Crystal record: Cu4SnGeS6 (Cm)

Cu4SnGeS6 was derived from Cu2GeS3 (Imm2) by replacing 50% of the Ge by Sn in an ordered pattern.

Structure relaxed by r2SCAN in a DFT program. Relaxed separately: the hybrid HSE06 and PBEsol.

Computing times, on virtual CPUs of a shared AMD EPYC server
Method | k-points | One run
r2SCAN | 7×7×6 | 4 min on 2 CPUs
PBEsol | 7×7×6 | 3.8 min on 1 CPU
r2SCAN+D3(BJ)-ATM | 7×7×6 | 2.6 min on 1 CPU
HSE12 | 7×7×6 | 2.5 min on 12 CPUs
HSE06 | 7×7×6 | 2.4 min on 12 CPUs
One run is the wall time to compute the 12-atom cell from scratch, at fixed geometry with those k-points, plus any analysis of its bands, orbitals and charges, which differs between methods.

The formation energy's elemental references include the S8 molecule.

The crystal is monoclinic (Cm). Its primitive cell in fractional coordinates:
a, b, c = 6.533, 6.533, 6.546 Å; α, β, γ = 99.2°, 80.8°, 60.12°
S 0.391 0.609 0.8616
S 0.8634 0.1366 0.3917
S 0.6864 0.956 0.866
S 0.2054 0.4645 0.3697
S 0.044 0.3136 0.866
S 0.5355 0.7946 0.3697
Cu 0.172 0.1716 0.4985
Cu 0.6665 0.6653 0.0029
Cu 0.3347 0.3335 0.0029
Cu 0.8284 0.828 0.4985
Sn 0.9853 0.0147 0.9854
Ge 0.4857 0.5143 0.4853

Cu has 4 S at 2.27 to 2.34 Å; Sn has 4 S at 2.39 to 2.52 Å; Ge has 4 S at 2.23 to 2.35 Å.

Property | r2SCAN | HSE06 | PBEsol
Band gap (eV) | 0.00 | 0.70 | 0.00
Formation energy (eV/atom) | −0.432 | −0.435 | −0.370
Volume per atom (Å³) | 19.13 | 19.49 | 18.72
Bulk modulus (GPa) | n/a | n/a | 82
Harmonic-mean electron mass (m_e) | n/a | 0.166 | n/a
Shear modulus (GPa) | n/a | n/a | 32

It has no band gap in r2SCAN. The hybrid HSE12 in a DFT program disagrees on the band gap, giving 1.08 eV.

At 0 K, r2SCAN finds no imaginary vibration at the zone centre. Its r2SCAN energy of mixing from Cu2GeS3 and Cu2SnS3 in the Imm2 structure is +3 meV/atom.